Tetragonal Nb5In2Sn from first principles

This crystal was derived from Ti5In2Sn (I4/mmm) by replacing Ti by Nb.

How was it computed?
r2SCAN: meta-GGA DFT (VASP), gave the structure
PBEsol: plane-wave DFT (VASP), relaxed for itself
SevenNet-l3i5: machine-learned potential, relaxed for itself

Computing times, on virtual CPUs of a shared Intel Xeon server
Method | k-points | One run
r2SCAN (VASP) | 10×10×10 | 3 min on 6 CPUs
PBEsol (VASP) | 10×10×10 | 4 min on 2 CPUs
OFR2 (VASP) | 10×10×10 | 2.6 min on 4 CPUs
SevenNet-l3i5 | n/a | under 1 s on 1 CPU
One run is the wall time to compute the 8-atom cell from scratch, at fixed geometry with those k-points, plus any analysis of its bands, orbitals and charges, which differs between methods.

A machine-learned potential finds that this structure, once disturbed, distorts and gains at least 14 meV per atom. The density of states is a broadened average over interpolated bands, and can be 20% or more from the value at the Fermi level itself.

Where are the atoms?
The crystal is tetragonal (I4/mmm). Its primitive cell in POSCAR format:
Nb5In2Sn
1.0
0 -4.1114 0
-4.1114 0 0
2.0557 -2.0557 -9.0264
Nb In Sn
5 2 1
Direct
0 0 0
0.624 0.876 0.752
0.376 0.124 0.248
0.124 0.376 0.752
0.876 0.624 0.248
0.2488 0.7512 0.5024
0.7512 0.2488 0.4976
0.5 0.5 0

What is known of its stability?
At 0 K, SevenNet-l3i5 finds almost no stiffness against one strain.

What does the calculation predict?
Property | r2SCAN | PBEsol | SevenNet-l3i5
Formation energy (eV/atom) | −0.094 | −0.056 | −0.047
Volume per atom (Å³) | 19.07 | 18.56 | 19.12
Density of states at E_F (states/eV per atom) | 0.42 | 0.53 | n/a

It has no band gap in r2SCAN, and the states at the Fermi level are mainly Nb d.